Relaxed structures: CdHgTe2

The crystal structure of CdHgTe2 was changed from P-6m2 to Amm2 or R3m. The composition was held, and the atoms and the lattice relaxed within each structure's symmetry.

CdHgTe2 (P-6m2), started as P-6m2, unstable to distortion according to a learned potential, relaxed in PBEsol (GPAW):
{"group": "P-6m2", "cell": {"a": 4.857, "c": 6.483}, "sites": [["Cd", "1f", "2/3", "1/3", 0.5], ["Hg", "1c", "1/3", "2/3", 0], ["Te", "1d", "1/3", "2/3", 0.5], ["Te", "1e", "2/3", "1/3", 0]]}

CdHgTe2 (P-6m2), started as P-6m2, unstable to distortion according to a learned potential, relaxed in r2SCAN (VASP):
{"group": "P-6m2", "cell": {"a": 4.843, "c": 6.948}, "sites": [["Cd", "1f", "2/3", "1/3", 0.5], ["Hg", "1c", "1/3", "2/3", 0], ["Te", "1d", "1/3", "2/3", 0.5], ["Te", "1e", "2/3", "1/3", 0]]}

CdHgTe2 (P-6m2), started as Amm2, unstable to distortion according to a learned potential, relaxed in PBE+D3(BJ) (CP2K):
{"group": "P-6m2", "cell": {"a": 4.943, "c": 6.477}, "sites": [["Cd", "1f", "2/3", "1/3", 0.5], ["Hg", "1c", "1/3", "2/3", 0], ["Te", "1d", "1/3", "2/3", 0.5], ["Te", "1e", "2/3", "1/3", 0]]}

CdHgTe2 (R3m), relaxed in PBE (VASP):
{"group": "R3m", "cell": {"a": 4.698, "c": 22.961}, "sites": [["Cd", "3a", 0, 0, 0.0003], ["Hg", "3a", 0, 0, 0.5], ["Te", "3a", 0, 0, 0.3745], ["Te", "3a", 0, 0, 0.8752]]}

CdHgTe2 (R3m), relaxed in PBE+D3(BJ) (CP2K):
{"group": "R3m", "cell": {"a": 4.649, "c": 22.718}, "sites": [["Cd", "3a", 0, 0, 0.0003], ["Hg", "3a", 0, 0, 0.5], ["Te", "3a", 0, 0, 0.3745], ["Te", "3a", 0, 0, 0.8752]]}
